Relaxed structures from a DFT study of interstitial N in LiNbO3 (R3c)

They can include metastable forms and reference structures, such as a clean host or a free molecule. Learned potentials proposed many of the starting structures, and made any amorphous part.

A periodic cell (Li16NNb16O48, charge +3), relaxed in r2SCAN:
81
Lattice="-5.1376 -8.8986 0 -10.2753 0 0 -5.1376 -2.9662 -9.2559" pbc="T T T"
Li -15.446 -11.773 -9.231
Li -5.141 -2.996 -9.202
N -12.021 -7.264 -9.013
Nb -9.782 -5.735 -8.677
Nb -18.003 -10.395 -8.52
Nb -12.878 -10.403 -8.542
Nb -15.374 -5.955 -8.536
O -11.82 -6.422 -8.051
O -9.405 -10.576 -7.657
O -17.319 -8.844 -7.668
O -9.279 -7.237 -7.662
O -6.801 -6.128 -7.676
O -14.719 -4.41 -7.666
O -6.717 -2.881 -7.683
O -14.551 -10.556 -7.644
O -12.142 -8.965 -7.555
O -14.407 -7.299 -7.602
O -9.422 -4.313 -7.569
O -11.84 -2.854 -7.645
Li -15.458 -8.896 -7.063
Li -10.236 -8.864 -6.934
Li -7.571 -4.458 -6.876
Li -12.924 -4.324 -6.83
Nb -5.174 -2.951 -6.263
Nb -12.902 -7.535 -6.19
Nb -7.676 -7.412 -6.217
Nb -10.265 -2.963 -6.208
O -8.698 -8.786 -5.38
O -11.172 -7.606 -5.395
O -13.455 -5.889 -5.418
O -11.26 -4.35 -5.399
O -6.148 -4.341 -5.363
O -13.767 -3.195 -5.356
O -10.966 -10.354 -5.323
O -16.156 -10.318 -5.319
O -13.824 -8.854 -5.277
O -16.282 -7.591 -5.334
O -8.375 -5.878 -5.324
O -8.628 -3.096 -5.259
Li -15.369 -5.916 -4.837
Li -10.291 -5.977 -4.678
Li -2.672 -1.536 -4.712
Li -7.657 -1.508 -4.532
Nb -15.446 -9.036 -3.977
Nb -10.25 -8.9 -3.959
Nb -7.698 -4.44 -3.953
Nb -12.851 -4.442 -3.932
O -14.648 -7.423 -3.063
O -9.614 -7.352 -3.083
O -11.86 -5.835 -3.067
O -12.132 -2.908 -3.095
O -4.098 -1.351 -3.074
O -11.921 -9.135 -3.024
O -6.813 -8.977 -2.989
O -4.242 -4.649 -3.014
O -7.011 -2.943 -2.962
O -9.292 -1.352 -2.997
O -6.72 -5.74 -2.909
O -9.3 -4.638 -2.927
Li -5.081 -2.938 -2.618
Li -12.775 -7.499 -2.344
Li -7.783 -7.329 -2.321
Li -10.262 -2.998 -2.28
Nb -5.034 -6.197 -1.797
Nb -2.459 -1.392 -1.698
Nb -10.381 -6.012 -1.647
Nb -7.643 -1.444 -1.568
Li -8.169 -4.544 -1.207
O -8.679 -6.293 -0.766
O -3.426 -2.955 -0.821
O -8.427 -8.968 -0.661
O -13.539 -8.853 -0.708
O -11.355 -7.348 -0.74
O -6.14 -7.277 -0.713
O -13.777 -6.097 -0.694
O -10.89 -4.435 -0.713
O -8.695 -2.809 -0.746
O -11.15 -1.685 -0.737
O -5.977 -1.701 -0.609
O -5.846 -4.374 -0.498
Li -12.728 -4.562 -0.011

A periodic cell (Li16NNb16O48, charge +2, atomic moments summing to 0.8 μB), relaxed in r2SCAN:
81
Lattice="-5.1376 -8.8986 0 -10.2753 0 0 -5.1376 -2.9662 -9.2559" pbc="T T T"
Li -7.697 -7.393 -9.226
Li -12.846 -7.323 -9.237
Nb -13.027 -10.2 -8.668
Nb -18.073 -10.336 -8.602
Nb -15.419 -5.955 -8.553
Nb -10.28 -5.987 -8.571
O -14.659 -10.549 -7.78
O -9.443 -10.606 -7.701
O -14.416 -7.273 -7.65
O -6.83 -6.165 -7.701
O -11.969 -6.14 -7.694
O -14.831 -4.351 -7.661
O -9.677 -4.386 -7.739
O -12.003 -2.928 -7.677
O -17.313 -8.894 -7.644
O -12.172 -8.862 -7.635
O -9.291 -7.309 -7.641
O -7.067 -2.853 -7.279
Li -7.883 -4.685 -7.025
Li -12.955 -4.576 -7.008
Li -15.414 -8.872 -6.899
Li -10.28 -8.931 -6.896
Nb -10.559 -2.995 -6.409
Nb -12.797 -7.404 -6.213
Nb -7.677 -7.444 -6.223
Nb -5.039 -3.001 -6.157
N -7.724 -2.33 -6.159
O -8.547 -3.254 -5.637
O -16.053 -10.352 -5.375
O -16.28 -7.607 -5.353
O -8.344 -5.862 -5.372
O -13.489 -5.835 -5.367
O -10.751 -10.292 -5.315
O -8.634 -8.77 -5.298
O -13.831 -8.715 -5.318
O -11.14 -7.596 -5.323
O -11.205 -4.352 -5.32
O -13.645 -3.146 -5.324
O -6.042 -4.328 -5.248
Li -10.218 -5.937 -4.66
Li -15.347 -5.98 -4.632
Li -12.685 -10.138 -4.515
Li -12.8 -1.468 -4.547
Nb -15.394 -8.915 -3.918
Nb -10.2 -8.889 -3.879
Nb -12.86 -4.459 -3.886
Nb -7.66 -4.528 -3.883
O -9.375 -4.614 -3.092
O -7.048 -2.912 -3.097
O -9.251 -1.374 -3.067
O -11.905 -9.076 -3.042
O -6.797 -9.124 -3.048
O -14.758 -7.366 -3.004
O -9.529 -7.333 -3.003
O -11.856 -5.863 -3.028
O -6.74 -5.873 -2.964
O -4.23 -4.656 -3.009
O -12.145 -2.938 -3.009
O -4.117 -1.365 -2.982
Li -12.865 -7.484 -2.35
Li -7.698 -7.508 -2.356
Li -10.242 -2.966 -2.341
Li -5.142 -2.973 -2.306
Nb -10.37 -5.932 -1.668
Nb -5.172 -5.989 -1.57
Nb -7.695 -1.504 -1.622
Nb -2.543 -1.507 -1.578
O -13.504 -8.826 -0.776
O -6.023 -1.706 -0.77
O -8.328 -8.83 -0.697
O -11.258 -7.286 -0.708
O -13.738 -6.098 -0.7
O -8.604 -6.036 -0.721
O -10.947 -4.387 -0.74
O -5.837 -4.413 -0.74
O -3.543 -2.86 -0.698
O -8.702 -2.828 -0.711
O -11.146 -1.65 -0.709
O -6.117 -7.328 -0.61
Li -5.11 -0.06 -0.106
Li -10.196 -0.045 -0.067

A periodic cell (Li16NNb16O48, charge +1), relaxed in r2SCAN:
81
Lattice="-5.1376 -8.8986 0 -10.2753 0 0 -5.1376 -2.9662 -9.2559" pbc="T T T"
Li -7.77 -7.407 -9.235
Li -10.286 -2.972 -9.222
Nb -17.93 -10.388 -8.575
Nb -15.413 -6.043 -8.587
Nb -12.848 -10.522 -8.481
Nb -10.294 -5.909 -8.549
O -9.356 -10.666 -7.751
O -6.667 -3.031 -7.779
O -14.574 -10.54 -7.679
O -11.816 -8.874 -7.655
O -14.367 -7.356 -7.703
O -9.254 -7.26 -7.7
O -11.853 -2.872 -7.673
O -17.326 -8.86 -7.623
O -11.957 -6.158 -7.649
O -6.772 -6.134 -7.628
O -14.633 -4.487 -7.647
O -9.617 -4.384 -7.646
Li -9.926 -8.957 -7.067
Li -15.442 -8.898 -6.871
Li -12.744 -4.527 -6.922
Li -7.749 -4.486 -6.921
N -12.208 -9.685 -6.498
Nb -5.048 -3.168 -6.404
Nb -12.819 -7.453 -6.199
Nb -7.741 -7.381 -6.214
Nb -10.315 -2.935 -6.215
O -11.118 -10.204 -5.811
O -8.783 -8.798 -5.402
O -8.44 -5.836 -5.363
O -6.148 -4.305 -5.36
O -16.146 -10.31 -5.33
O -14.088 -8.596 -5.269
O -11.175 -7.512 -5.266
O -13.5 -5.887 -5.33
O -11.312 -4.301 -5.343
O -13.806 -3.108 -5.307
O -8.636 -3.111 -5.331
O -16.431 -7.541 -5.243
Li -7.752 -10.372 -4.619
Li -13.1 -10.289 -4.584
Li -5.134 -5.94 -4.556
Li -10.302 -5.844 -4.624
Nb -15.485 -8.867 -3.858
Nb -10.245 -8.826 -3.911
Nb -12.853 -4.48 -3.885
Nb -7.71 -4.435 -3.916
O -11.97 -9.125 -3.143
O -4.208 -1.377 -3.087
O -6.923 -9.068 -3.009
O -14.787 -7.359 -2.951
O -9.551 -7.388 -2.957
O -11.85 -5.812 -3.008
O -6.739 -5.786 -3.02
O -9.393 -4.657 -3.016
O -4.265 -4.648 -3.03
O -12.18 -2.917 -3.015
O -7.023 -2.906 -3.043
O -9.324 -1.358 -3.039
Li -12.862 -7.422 -2.318
Li -10.282 -2.962 -2.34
Li -5.141 -2.976 -2.321
Li -7.668 -7.403 -2.227
Nb -10.228 -5.937 -1.573
Nb -5.164 -5.919 -1.561
Nb -7.708 -1.478 -1.631
Nb -2.572 -1.505 -1.61
O -13.513 -8.823 -0.788
O -8.725 -2.841 -0.753
O -11.266 -7.31 -0.744
O -6.177 -7.28 -0.699
O -13.765 -6.091 -0.682
O -10.986 -4.41 -0.694
O -5.867 -4.374 -0.712
O -3.609 -2.845 -0.745
O -11.194 -1.694 -0.707
O -6.055 -1.646 -0.711
O -8.397 -8.873 -0.645
O -8.605 -6.11 -0.635
Li -15.404 -8.877 -0.105
Li -7.722 -4.389 -0.06

A periodic cell (Li16NNb16O48, charge -1), relaxed in r2SCAN:
81
Lattice="-5.1376 -8.8986 0 -10.2753 0 0 -5.1376 -2.9662 -9.2559" pbc="T T T"
Li -17.882 -7.521 -9.184
Nb -18.038 -10.38 -8.568
Nb -12.918 -10.393 -8.624
Nb -15.444 -5.903 -8.577
Nb -10.336 -5.887 -8.47
O -14.58 -10.535 -7.694
O -9.447 -10.525 -7.692
O -17.361 -8.816 -7.694
O -12.222 -8.807 -7.705
O -14.519 -7.282 -7.66
O -12.118 -6.092 -7.699
O -6.859 -6.118 -7.709
O -14.776 -4.366 -7.683
O -6.762 -2.826 -7.703
O -9.38 -7.303 -7.609
O -9.7 -4.318 -7.595
O -11.937 -2.804 -7.647
Li -7.768 -4.446 -7.054
Li -15.472 -8.872 -6.95
Li -10.361 -8.888 -6.964
Li -12.903 -4.437 -6.937
Nb -12.875 -7.399 -6.288
Nb -5.205 -2.93 -6.271
Nb -7.763 -7.389 -6.247
Nb -10.321 -2.9 -6.223
O -11.016 -10.297 -5.369
O -16.161 -10.226 -5.416
O -13.9 -8.744 -5.376
O -11.216 -7.583 -5.359
O -16.359 -7.524 -5.368
O -13.531 -5.843 -5.377
O -8.442 -5.835 -5.38
O -11.318 -4.306 -5.396
O -6.2 -4.299 -5.391
O -13.802 -3.113 -5.403
O -8.728 -8.766 -5.344
O -8.659 -3.068 -5.328
Li -18 -10.372 -4.708
Li -5.131 -5.878 -4.663
Li -12.896 -10.318 -4.613
Li -10.323 -5.898 -4.639
Nb -15.446 -8.839 -3.952
Nb -12.873 -4.394 -3.962
Nb -10.306 -8.882 -3.932
Nb -7.737 -4.414 -3.94
O -12.067 -2.789 -3.287
O -4.329 -4.628 -3.194
O -11.994 -9.051 -3.054
O -6.854 -8.976 -3.065
O -14.751 -7.309 -3.06
O -9.63 -7.336 -3.061
O -9.423 -4.61 -3.08
O -9.345 -1.315 -3.072
O -11.897 -5.75 -3.047
O -6.77 -5.763 -3.032
O -7.059 -2.875 -3.039
O -4.212 -1.361 -3.035
Li -10.278 -2.939 -2.368
Li -12.88 -7.379 -2.326
Li -7.743 -7.385 -2.299
Li -5.18 -2.973 -2.339
Nb -2.52 -1.499 -1.726
Nb -10.305 -5.912 -1.631
Nb -5.133 -5.866 -1.638
Nb -7.757 -1.448 -1.61
O -3.107 -3.376 -1.296
O -8.363 -8.708 -0.788
O -13.749 -6.096 -0.757
O -8.624 -6.044 -0.755
O -5.75 -4.273 -0.769
O -8.741 -2.841 -0.759
O -11.149 -1.632 -0.773
O -13.608 -8.794 -0.748
O -11.299 -7.275 -0.742
O -6.117 -7.189 -0.724
O -10.943 -4.385 -0.736
O -6.185 -1.568 -0.629
N -3.636 -2.432 -0.384
Li -10.251 -8.876 -0.042
Li -5.194 -8.858 -0.029
Li -7.706 -4.414 -0.004

A periodic cell (Li16NNb16O48, charge -1), relaxed in r2SCAN:
81
Lattice="-5.1376 -8.8986 0 -10.2753 0 0 -5.1376 -2.9662 -9.2559" pbc="T T T"
Li -10.209 -11.63 -9.205
Li -12.867 -7.364 -9.214
N -6.741 -4.794 -9.22
Nb -12.876 -10.333 -8.574
Nb -10.262 -5.901 -8.572
Nb -15.394 -5.833 -8.648
Nb -17.967 -10.348 -8.537
O -14.557 -10.534 -7.688
O -9.399 -10.535 -7.682
O -12.193 -8.799 -7.67
O -9.294 -7.264 -7.655
O -11.959 -6.086 -7.675
O -9.565 -4.377 -7.672
O -11.862 -2.848 -7.677
O -17.302 -8.908 -7.568
O -14.449 -7.255 -7.65
O -14.722 -4.343 -7.646
O -6.726 -2.724 -7.637
O -6.715 -6.338 -7.484
Li -7.609 -4.469 -7.097
Li -12.833 -4.439 -6.959
Li -10.299 -8.852 -6.927
Li -15.421 -8.833 -6.921
Nb -12.911 -7.368 -6.274
Nb -7.718 -7.363 -6.208
Nb -10.272 -2.936 -6.246
Nb -5.143 -2.927 -6.237
O -8.763 -8.798 -5.357
O -13.884 -8.738 -5.352
O -11.222 -7.569 -5.355
O -13.552 -5.822 -5.355
O -11.289 -4.291 -5.352
O -6.153 -4.309 -5.386
O -16.104 -10.324 -5.346
O -10.998 -10.31 -5.345
O -8.443 -5.846 -5.326
O -13.754 -3.076 -5.312
O -8.614 -3.097 -5.343
O -16.361 -7.596 -5.23
Li -7.709 -10.302 -4.657
Li -12.873 -10.322 -4.615
Li -10.317 -5.904 -4.639
Li -5.165 -5.906 -4.627
Nb -10.285 -8.851 -3.961
Nb -15.431 -8.866 -3.899
Nb -12.86 -4.409 -3.928
Nb -7.707 -4.411 -3.941
O -11.981 -9.056 -3.057
O -6.871 -9.085 -3.085
O -11.881 -5.78 -3.05
O -6.728 -5.78 -3.053
O -9.397 -4.596 -3.063
O -4.273 -4.617 -3.061
O -9.287 -1.363 -3.066
O -14.739 -7.353 -2.993
O -9.619 -7.317 -3.045
O -12.177 -2.904 -2.964
O -7.021 -2.892 -3.036
O -4.218 -1.32 -2.997
Li -10.248 -2.956 -2.405
Li -12.853 -7.392 -2.3
Li -7.721 -7.402 -2.334
Li -5.149 -2.942 -2.306
Nb -10.281 -5.884 -1.628
Nb -5.153 -5.872 -1.598
Nb -7.712 -1.424 -1.627
Nb -2.626 -1.441 -1.621
O -10.902 -1.27 -0.924
O -8.427 -8.731 -0.788
O -10.965 -4.325 -0.787
O -3.768 -2.885 -0.833
O -13.531 -8.789 -0.745
O -11.288 -7.238 -0.728
O -6.162 -7.232 -0.732
O -13.762 -6.051 -0.692
O -8.629 -6.029 -0.721
O -5.902 -4.383 -0.717
O -8.673 -2.838 -0.735
O -6.083 -1.587 -0.687
Li -10.293 -8.846 -0.015
Li -2.585 -4.334 -0.041

A periodic cell (Li16NNb16O48, charge -2, atomic moments summing to 0.9 μB), relaxed in r2SCAN:
81
Lattice="-5.1376 -8.8986 0 -10.2753 0 0 -5.1376 -2.9662 -9.2559" pbc="T T T"
Li -12.835 -7.383 -9.252
Li -17.919 -7.35 -9.238
Nb -17.868 -10.353 -8.583
Nb -12.846 -10.405 -8.597
Nb -10.234 -5.935 -8.557
Nb -15.371 -5.903 -8.549
O -9.302 -10.651 -7.835
O -14.422 -7.258 -7.653
O -6.796 -6.072 -7.708
O -11.833 -2.851 -7.656
O -14.527 -10.525 -7.63
Li -10.311 -8.969 -7.635
O -17.267 -8.825 -7.615
O -12.233 -8.805 -7.63
O -9.263 -7.312 -7.629
O -11.935 -6.064 -7.628
O -14.709 -4.37 -7.618
O -9.584 -4.389 -7.605
O -6.705 -2.81 -7.626
Li -15.357 -8.851 -6.892
Li -12.833 -4.436 -6.905
Li -7.664 -4.445 -6.908
Nb -10.242 -2.935 -6.256
Nb -5.087 -2.895 -6.261
Nb -12.764 -7.388 -6.245
Nb -7.673 -7.377 -6.213
N -10.423 -9.856 -5.817
O -16.229 -7.516 -5.358
O -8.382 -5.818 -5.381
O -16.095 -10.29 -5.316
O -13.839 -8.7 -5.304
O -13.543 -5.828 -5.339
O -11.268 -4.265 -5.289
O -6.132 -4.346 -5.328
O -13.727 -3.123 -5.326
O -8.621 -3.134 -5.299
O -11.209 -7.447 -5.222
O -8.442 -8.62 -5.098
O -6.26 -1.68 -5.041
Li -15.373 -5.881 -4.682
Li -13.145 -10.353 -4.552
Li -10.204 -5.872 -4.59
Li -12.819 -1.492 -4.585
Nb -15.414 -8.86 -3.954
Nb -10.266 -8.943 -3.986
Nb -12.828 -4.476 -3.957
Nb -7.614 -4.439 -3.942
O -9.367 -4.643 -3.06
O -11.942 -9.05 -2.96
O -6.794 -9.026 -2.979
O -14.721 -7.351 -2.962
O -9.609 -7.354 -3.022
O -11.876 -5.795 -2.988
O -6.719 -5.829 -3.002
O -4.254 -4.577 -3.008
O -12.175 -2.898 -2.988
O -4.143 -1.362 -3.032
O -9.278 -1.335 -3.04
O -7.022 -2.953 -2.941
Li -7.744 -7.417 -2.356
Li -12.801 -7.433 -2.309
Li -10.231 -2.969 -2.314
Li -5.107 -2.942 -2.259
Nb -10.223 -5.907 -1.661
Nb -5.072 -5.899 -1.645
Nb -2.506 -1.47 -1.645
Nb -7.666 -1.428 -1.621
O -13.497 -8.801 -0.751
O -8.386 -8.813 -0.706
O -11.23 -7.284 -0.724
O -8.582 -6.083 -0.721
O -13.705 -6.048 -0.682
O -10.926 -4.375 -0.73
O -5.806 -4.385 -0.651
O -8.699 -2.806 -0.72
O -3.554 -2.781 -0.668
O -11.14 -1.606 -0.707
O -6.018 -1.649 -0.686
O -6.079 -7.194 -0.603
Li -15.337 -8.843 -0.003
Li -5.102 -0.007 -0.008

A periodic cell (Li16NNb16O48, charge -2, atomic moments summing to 0.9 μB), relaxed in r2SCAN:
81
Lattice="-5.1376 -8.8986 0 -10.2753 0 0 -5.1376 -2.9662 -9.2559" pbc="T T T"
Li -12.842 -7.438 -9.238
Li -5.152 -2.964 -9.225
Nb -12.818 -10.453 -8.573
Nb -10.253 -5.99 -8.598
Nb -15.381 -5.942 -8.553
Nb -17.998 -10.436 -8.538
O -16.846 -8.797 -7.852
O -9.541 -10.711 -7.739
O -14.417 -7.308 -7.666
O -9.255 -7.337 -7.692
O -6.817 -6.085 -7.657
O -11.817 -2.924 -7.709
O -14.513 -10.599 -7.635
O -12.183 -8.896 -7.585
O -11.947 -6.13 -7.641
O -14.707 -4.462 -7.609
O -9.593 -4.465 -7.611
O -6.768 -2.926 -7.63
Li -10.224 -8.97 -6.956
N -17.812 -9.353 -6.892
Li -15.179 -8.95 -6.881
Li -12.825 -4.484 -6.928
Li -7.719 -4.495 -6.889
Nb -12.793 -7.413 -6.262
Nb -7.645 -7.435 -6.312
Nb -10.239 -3.007 -6.288
Nb -5.148 -2.963 -6.231
O -16.035 -10.388 -5.285
O -10.979 -10.339 -5.321
O -13.857 -8.75 -5.315
O -16.299 -7.595 -5.307
O -13.559 -5.872 -5.334
O -8.408 -5.915 -5.315
O -6.126 -4.361 -5.333
O -11.291 -4.323 -5.317
O -8.588 -3.189 -5.334
O -13.754 -3.115 -5.333
O -11.23 -7.566 -5.244
O -8.845 -8.599 -5.131
Li -17.957 -10.324 -4.727
Li -15.414 -5.942 -4.633
Li -10.25 -5.944 -4.594
Li -7.714 -1.498 -4.605
Nb -15.398 -8.95 -3.954
Nb -12.835 -4.493 -3.963
Nb -10.252 -8.915 -3.876
Nb -7.719 -4.513 -3.931
O -12.025 -9.112 -3.016
O -6.84 -9.084 -3.034
O -6.721 -5.853 -3.013
O -11.874 -5.822 -3.004
O -9.392 -4.675 -3.015
O -4.256 -4.647 -3.002
O -7.04 -2.964 -3.015
O -12.193 -2.941 -2.989
O -9.303 -1.414 -3.012
O -4.193 -1.409 -2.977
O -14.733 -7.417 -2.944
O -9.642 -7.39 -2.9
Li -12.823 -7.455 -2.322
Li -7.713 -7.444 -2.302
Li -10.278 -3.019 -2.306
Li -5.149 -3.011 -2.298
Nb -2.529 -1.492 -1.656
Nb -10.295 -5.959 -1.563
Nb -5.099 -5.959 -1.639
Nb -7.707 -1.493 -1.626
O -13.566 -8.912 -0.659
O -8.404 -8.854 -0.707
O -11.311 -7.346 -0.739
O -6.16 -7.274 -0.681
O -8.638 -6.104 -0.657
O -10.992 -4.383 -0.734
O -5.838 -4.419 -0.703
O -8.713 -2.881 -0.719
O -3.566 -2.823 -0.688
O -11.161 -1.658 -0.702
O -6.049 -1.687 -0.711
O -13.745 -6.121 -0.632
Li -12.835 -4.404 -0.081
Li -5.152 -0.031 -0.006

A periodic cell (Li16NNb16O48, charge -3), relaxed in r2SCAN:
81
Lattice="-5.1376 -8.8986 0 -10.2753 0 0 -5.1376 -2.9662 -9.2559" pbc="T T T"
Li -10.339 -2.993 -9.198
Nb -18.026 -10.329 -8.687
Nb -12.818 -10.392 -8.578
Nb -10.268 -5.965 -8.523
Nb -15.426 -5.929 -8.526
O -14.515 -10.554 -7.673
O -9.413 -10.588 -7.749
O -17.348 -8.826 -7.706
O -9.559 -4.371 -7.655
O -11.843 -2.818 -7.709
O -12.201 -8.882 -7.605
O -14.429 -7.292 -7.648
O -11.971 -6.075 -7.626
O -6.773 -6.05 -7.591
O -14.71 -4.392 -7.648
O -6.744 -2.853 -7.632
O -9.187 -7.143 -7.429
Li -10.243 -8.848 -7.127
Li -12.812 -4.384 -6.998
Li -15.471 -8.918 -6.942
Li -7.767 -4.441 -6.776
Nb -10.281 -2.963 -6.275
Nb -5.112 -2.935 -6.265
Nb -12.841 -7.406 -6.232
Nb -7.675 -7.396 -6.147
O -16.178 -7.663 -5.454
O -16.094 -10.333 -5.358
O -10.884 -10.234 -5.447
O -11.299 -4.349 -5.373
O -8.651 -3.191 -5.353
O -13.721 -3.116 -5.357
O -13.772 -8.798 -5.316
O -8.618 -8.78 -5.282
O -11.157 -7.542 -5.345
O -13.565 -5.891 -5.333
O -8.314 -5.861 -5.258
O -6.086 -4.248 -5.287
Li -12.825 -10.445 -4.896
Li -15.437 -5.99 -4.689
Li -17.948 -10.368 -4.6
Li -10.181 -5.855 -4.616
Nb -15.393 -8.891 -3.904
Nb -10.302 -8.865 -3.919
Nb -12.815 -4.456 -3.948
Nb -7.573 -4.441 -3.737
O -6.63 -6.188 -3.373
O -7.03 -2.484 -3.419
O -6.822 -9.133 -3.045
O -11.899 -8.934 -2.981
O -14.727 -7.399 -3.008
O -9.557 -7.337 -3.042
O -11.856 -5.806 -3.038
O -9.39 -4.618 -3.035
O -4.22 -4.633 -3.045
O -12.168 -2.925 -3.027
O -9.361 -1.372 -2.975
O -4.165 -1.359 -3.039
Li -5.224 -2.916 -2.488
Li -7.682 -7.5 -2.38
Li -10.301 -2.972 -2.286
Li -12.933 -7.403 -2.242
N -6.781 -4.32 -1.944
Nb -5.41 -5.767 -1.758
Nb -7.656 -1.65 -1.705
Nb -10.263 -5.905 -1.621
Nb -2.604 -1.495 -1.596
O -13.421 -8.947 -0.783
O -6.253 -7.297 -0.791
O -13.745 -6.203 -0.781
O -8.451 -8.868 -0.727
O -11.218 -7.289 -0.734
O -8.657 -6.086 -0.657
O -10.989 -4.376 -0.714
O -3.534 -2.889 -0.704
O -8.768 -2.83 -0.714
O -5.983 -1.774 -0.739
O -11.206 -1.638 -0.698
Li -15.348 -8.857 -0.161
O -5.481 -4.729 -0.065
Li -7.634 -4.432 -0.109
Li -2.638 -4.547 -0.006

A periodic cell (Li16NNb16O48, charge -3), relaxed in r2SCAN:
81
Lattice="-5.1376 -8.8986 0 -10.2753 0 0 -5.1376 -2.9662 -9.2559" pbc="T T T"
Li -10.22 -11.823 -9.159
Li -17.905 -7.378 -9.209
Nb -17.715 -10.334 -8.77
N -15.985 -9.325 -8.778
Nb -12.786 -10.318 -8.557
Nb -15.407 -5.967 -8.602
Nb -10.276 -5.883 -8.534
O -9.29 -10.655 -7.696
O -14.365 -7.261 -7.681
O -6.808 -6.139 -7.667
O -11.972 -6.036 -7.663
O -14.707 -4.448 -7.678
O -9.54 -4.358 -7.675
O -11.736 -2.861 -7.707
O -6.652 -2.839 -7.708
O -12.07 -8.797 -7.649
O -14.31 -10.581 -7.502
O -17.791 -8.795 -7.466
O -9.425 -7.193 -7.529
Li -10.133 -8.99 -7.013
Li -15.318 -8.894 -6.951
Li -12.846 -4.372 -6.995
Li -7.61 -4.42 -6.882
Nb -5.049 -2.899 -6.334
Nb -12.8 -7.37 -6.235
Nb -7.707 -7.412 -6.201
Nb -10.269 -2.96 -6.236
O -16.103 -10.298 -5.373
O -10.88 -10.273 -5.413
O -13.834 -8.736 -5.378
O -6.103 -4.278 -5.401
O -13.672 -3.143 -5.368
O -16.284 -7.569 -5.339
O -11.199 -7.521 -5.254
O -13.518 -5.863 -5.318
O -8.423 -5.813 -5.34
O -11.221 -4.327 -5.315
O -8.597 -3.119 -5.312
O -8.702 -8.699 -5.156
Li -12.765 -10.385 -4.69
Li -5.153 -5.854 -4.657
Li -7.711 -10.364 -4.629
Li -10.227 -5.893 -4.412
Nb -15.414 -8.885 -3.924
Nb -10.264 -8.885 -3.877
Nb -7.707 -4.456 -3.922
Nb -12.821 -4.404 -3.91
O -12.051 -9.21 -3.228
O -6.643 -5.823 -3.056
O -12.159 -2.834 -3.056
O -6.814 -9.029 -3.026
O -14.679 -7.363 -3.045
O -11.852 -5.728 -2.989
O -9.301 -4.657 -2.983
O -4.23 -4.584 -3.035
O -6.997 -2.93 -3.029
O -9.347 -1.381 -3.043
O -4.176 -1.369 -2.975
O -9.633 -7.374 -2.939
Li -12.783 -7.437 -2.647
Li -7.75 -7.317 -2.285
Li -10.24 -3.065 -2.321
Li -5.161 -2.959 -2.295
Nb -5.109 -5.912 -1.615
Nb -2.545 -1.455 -1.577
Nb -7.711 -1.449 -1.635
O -11.557 -7.724 -1.257
Nb -10.404 -6.05 -1.324
O -10.983 -4.163 -0.868
O -8.668 -2.849 -0.758
O -6.03 -1.66 -0.751
O -13.604 -8.929 -0.682
O -8.401 -8.833 -0.697
O -6.045 -7.294 -0.723
O -8.484 -6.154 -0.741
O -13.718 -6.044 -0.727
O -5.799 -4.38 -0.714
O -3.532 -2.831 -0.683
O -11.174 -1.559 -0.683
Li -7.708 -4.439 -0.055
Li -5.142 -0.025 -0.052

A periodic cell (Li16NNb16O48, charge +2, atomic moments summing to 0.8 μB), relaxed in r2SCAN:
81
Lattice="-5.1376 -8.8986 0 -10.2753 0 0 -5.1376 -2.9662 -9.2559" pbc="T T T"
Li -7.765 -7.421 -9.231
Li -10.351 -2.992 -9.235
Nb -12.899 -10.628 -8.583
Nb -17.956 -10.375 -8.571
Nb -15.43 -6.04 -8.608
Nb -10.273 -5.918 -8.557
O -6.653 -3.062 -7.824
O -14.556 -10.56 -7.672
O -9.375 -10.649 -7.727
O -14.375 -7.326 -7.69
O -9.248 -7.269 -7.699
O -11.956 -6.194 -7.656
O -14.59 -4.494 -7.673
O -9.625 -4.393 -7.65
O -11.845 -2.855 -7.689
O -17.32 -8.854 -7.635
O -6.78 -6.121 -7.639
O -11.941 -9.01 -7.388
Li -9.975 -8.932 -7.05
Li -12.7 -4.472 -6.987
Li -15.409 -8.907 -6.898
Li -7.748 -4.493 -6.903
N -12.191 -9.97 -6.407
Nb -5.006 -3.219 -6.416
Nb -7.717 -7.388 -6.224
Nb -12.892 -7.278 -6.156
Nb -10.321 -2.936 -6.214
O -11.083 -10.27 -5.716
O -8.791 -8.769 -5.4
O -8.419 -5.859 -5.353
O -11.343 -4.307 -5.363
O -6.149 -4.307 -5.371
O -16.122 -10.293 -5.339
O -13.939 -8.636 -5.316
O -16.362 -7.56 -5.3
O -13.608 -5.78 -5.322
O -8.657 -3.159 -5.326
O -13.793 -3.077 -5.308
O -11.245 -7.52 -5.243
Li -7.752 -10.331 -4.657
Li -10.298 -5.837 -4.628
Li -5.198 -5.912 -4.523
Li -7.924 -1.479 -4.501
Nb -15.46 -8.853 -3.887
Nb -10.249 -8.804 -3.899
Nb -12.852 -4.439 -3.867
Nb -7.718 -4.436 -3.916
O -11.953 -9.119 -3.107
O -7.045 -2.886 -3.068
O -4.181 -1.352 -3.094
O -6.868 -9.043 -3.005
O -9.55 -7.362 -2.962
O -14.767 -7.335 -2.987
O -11.865 -5.786 -3.013
O -6.716 -5.786 -3.034
O -9.389 -4.66 -3.01
O -4.255 -4.605 -3.002
O -12.137 -2.881 -3.024
O -9.314 -1.337 -3.049
Li -10.236 -2.957 -2.356
Li -12.856 -7.421 -2.317
Li -7.654 -7.378 -2.288
Li -5.168 -2.939 -2.335
Nb -2.554 -1.536 -1.653
Nb -10.229 -5.939 -1.566
Nb -5.16 -5.907 -1.567
Nb -7.715 -1.473 -1.619
O -13.525 -8.821 -0.775
O -8.737 -2.845 -0.77
O -8.444 -8.87 -0.696
O -11.279 -7.299 -0.749
O -6.192 -7.25 -0.674
O -13.768 -6.094 -0.685
O -10.994 -4.401 -0.702
O -5.866 -4.38 -0.704
O -3.595 -2.837 -0.745
O -11.199 -1.674 -0.713
O -6.06 -1.666 -0.712
O -8.611 -6.108 -0.612
Li -15.403 -8.863 -0.12
Li -7.728 -4.388 -0.055
